Hexagonal Nb5Ta from first principles

Nb5Ta was modelled from Ti5Ta (P-62m) by replacing Ti by Hf, then replacing Hf by Nb.

Method
Our DFT code relaxed the cell in r2SCAN, with our DFT code's soft PAW datasets, plane waves to 500 eV, Gaussian smearing of 0.1 eV. That geometry also served for the hybrid HSE06 (our DFT code) and the hybrid HSE12s+SOC (our DFT code). A copy was also relaxed with PBEsol (our DFT code).

Computing times, on virtual CPUs of a shared AMD EPYC server
Method | k-points | One run
r2SCAN (our DFT code) | 8×8×8 | 72 s on 1 CPU
r2SCAN (VASP) | 8×8×8 | not given
PBEsol (our DFT code) | 8×8×8 | 42 s on 1 CPU
LAK (VASP) | 8×8×8 | not given
r2SCAN-L (VASP) | 8×8×8 | not given
HSE06 (our DFT code) | 7×7×7 | 2.4 min on 4 CPUs
HSE12s+SOC (our DFT code) | 7×7×7 | 4.7 min on 16 CPUs
One run is the wall time to compute the 6-atom cell from scratch, at fixed geometry with those k-points, plus any analysis of its bands, orbitals and charges, which differs between methods.

A machine-learned potential finds that this structure, once disturbed, distorts and gains at least 280 meV per atom. HSE06 tends to make a metal's bands too wide and its moments too large, so a GGA is often nearer to measurement. HSE12s+SOC tends to make a metal's bands too wide and its moments too large, so a GGA is often nearer to measurement. HSE12s is a refit of the screened hybrid HSE06, with more exact exchange of half the range. The density of states is a broadened average over interpolated bands, and can be 20% or more from the value at the Fermi level itself.

Structure
The crystal is hexagonal (P-62m). Its primitive cell in extended XYZ format, in Å:
6
Lattice="0 4.295 2.4797 0 -4.295 2.4797 5.2246 0 0" pbc="T T T"
Nb 0 -1.432 2.48
Nb 0 1.432 2.48
Nb 2.612 1.419 0.82
Nb 2.612 0 3.32
Nb 2.612 -1.419 0.82
Ta 0 0 0

Properties
Formation energy (eV/atom): r2SCAN gives 0.306, PBEsol gives 0.304
Volume per atom (Å³): r2SCAN gives 18.55, PBEsol gives 18.04
Density of states at E_F (states/eV per atom): r2SCAN gives 1.29, HSE06 gives 1.07, PBEsol gives 1.33, HSE12s+SOC gives 1.13
Highest phonon at Γ (cm⁻¹): PBEsol gives 240

It has no band gap in r2SCAN, and the states at the Fermi level are mainly Nb d. It has none in HSE06 or HSE12s+SOC either.

Stability
At 0 K, PBEsol finds it unstable, with imaginary vibration at the zone centre (down to 76i cm⁻¹). In r2SCAN it is unstable against its elements.